Relaxed structures: Te2As2S

Sheets with different numbers of (001) layers were taken from layered Te2As2S, stacked as in the bulk. Indices refer to the conventional cell of the ordered crystal (P-1). Each sheet stands free in vacuum, and its atoms and in-plane lattice relaxed.

Te2As2S (P-1), relaxed in rVV10:
{"group": "P-1", "cell": {"a": 6.006, "b": 7.068, "c": 8.15, "alpha": 67.4, "beta": 88.07, "gamma": 68.06}, "sites": [["As", "2i", 0.0796, 0.4258, 0.7534], ["As", "2i", 0.2902, 0.8326, 0.8778], ["S", "2i", 0.1982, 0.1662, 0.6213], ["Te", "2i", 0.1802, 0.1437, 0.1076], ["Te", "2i", 0.4639, 0.5537, 0.7031]]}

Te2As2S (P-1), relaxed in r2SCAN+D3(BJ)-ATM:
{"group": "P-1", "cell": {"a": 5.897, "b": 6.897, "c": 7.99, "alpha": 69.55, "beta": 89.97, "gamma": 71.0}, "sites": [["As", "2i", 0.0829, 0.4051, 0.7505], ["As", "2i", 0.294, 0.8258, 0.8803], ["S", "2i", 0.2043, 0.1406, 0.6261], ["Te", "2i", 0.1695, 0.1584, 0.1004], ["Te", "2i", 0.4566, 0.5463, 0.7092]]}

A sheet of Te2As2S (P-1), 1 layer, relaxed in r2SCAN+D3(BJ):
10
Lattice="5.89 0.1598 0 -2.4144 6.2908 0 0 0 18.6494" pbc="T T F"
S 1.83 6.216 6.451
Te 1.751 2.549 7.009
As 4.325 2.016 7.404
As 1.712 4.89 8.28
Te -0.952 5.068 8.672
Te 4.428 1.382 9.977
As 1.764 1.56 10.369
As -0.85 4.435 11.246
Te 1.724 3.902 11.641
S 1.646 0.234 12.198

A sheet of Te2As2S (P-1), 1 layer, relaxed in rVV10:
10
Lattice="5.9309 0.0678 0 -2.533 6.4231 0 0 0 18.6494" pbc="T T F"
S 1.785 6.306 6.397
Te 1.722 2.543 6.998
As 4.383 2.003 7.389
As 1.677 4.95 8.265
Te -1.08 5.168 8.641
Te 4.478 1.323 10.008
As 1.721 1.54 10.384
As -0.985 4.488 11.26
Te 1.676 3.948 11.652
S 1.613 0.185 12.252

A sheet of Te2As2S (P-1), 1 layer, relaxed in r2SCAN+D3(BJ)-ATM:
10
Lattice="5.9035 0.1747 0 -2.4041 6.296 0 0 0 18.6494" pbc="T T F"
S 1.847 6.231 6.452
Te 1.764 2.562 7.01
As 4.335 2.025 7.402
As 1.726 4.904 8.283
Te -0.937 5.076 8.673
Te 4.436 1.395 9.977
As 1.774 1.566 10.367
As -0.836 4.446 11.247
Te 1.736 3.908 11.639
S 1.653 0.24 12.197

A sheet of Te2As2S (P-1), 2 layers, relaxed in r2SCAN+D3(BJ):
20
Lattice="5.8765 0.1388 0 -2.4318 6.3826 0 0 0 26.1071" pbc="T T F"
S 1.858 6.363 6.474
Te 1.793 2.645 7.079
As 4.376 2.051 7.44
As 1.757 5.014 8.314
Te -0.916 5.18 8.574
Te 4.463 1.434 10.014
As 1.311 1.55 10.222
As -1.012 4.548 11.154
Te 1.511 3.861 11.54
S 1.477 0.26 12.101
S 4.204 3.078 14.006
Te 1.739 5.859 14.568
As -1.615 5.033 14.954
As 4.37 1.787 15.885
Te 1.217 1.903 16.093
Te 4.165 4.54 17.533
As 1.492 4.706 17.793
As 1.305 1.286 18.667
Te 3.888 0.692 19.028
S 1.391 3.357 19.633

A sheet of Te2As2S (P-1), 2 layers, relaxed in rVV10:
20
Lattice="5.9746 0.0529 0 -2.5686 6.5026 0 0 0 26.1071" pbc="T T F"
S 1.839 6.389 6.397
Te 1.783 2.576 7.035
As 4.45 1.991 7.396
As 1.719 5.014 8.272
Te -1.022 5.212 8.522
Te 4.535 1.317 10.023
As 1.342 1.492 10.221
As -1.07 4.517 11.154
Te 1.548 3.864 11.559
S 1.521 0.154 12.137
S 4.207 3.142 13.97
Te 1.611 5.935 14.548
As -1.746 5.229 14.953
As 4.386 1.804 15.886
Te 1.193 1.979 16.084
Te 4.182 4.587 17.585
As 1.44 4.785 17.835
As 1.278 1.306 18.712
Te 3.945 0.72 19.072
S 1.321 3.41 19.71

A sheet of Te2As2S (P-1), 2 layers, relaxed in r2SCAN+D3(BJ)-ATM:
20
Lattice="5.8968 0.1579 0 -2.4197 6.3922 0 0 0 26.1071" pbc="T T F"
S 1.896 6.377 6.462
Te 1.829 2.66 7.065
As 4.41 2.058 7.421
As 1.791 5.026 8.302
Te -0.88 5.188 8.552
Te 4.497 1.453 9.997
As 1.321 1.549 10.211
As -0.994 4.555 11.133
Te 1.521 3.86 11.532
S 1.493 0.255 12.086
S 4.218 3.11 14.021
Te 1.77 5.897 14.575
As -1.611 5.044 14.974
As 4.39 1.815 15.896
Te 1.214 1.912 16.11
Te 4.172 4.568 17.555
As 1.501 4.731 17.805
As 1.301 1.307 18.686
Te 3.882 0.705 19.042
S 1.395 3.379 19.645
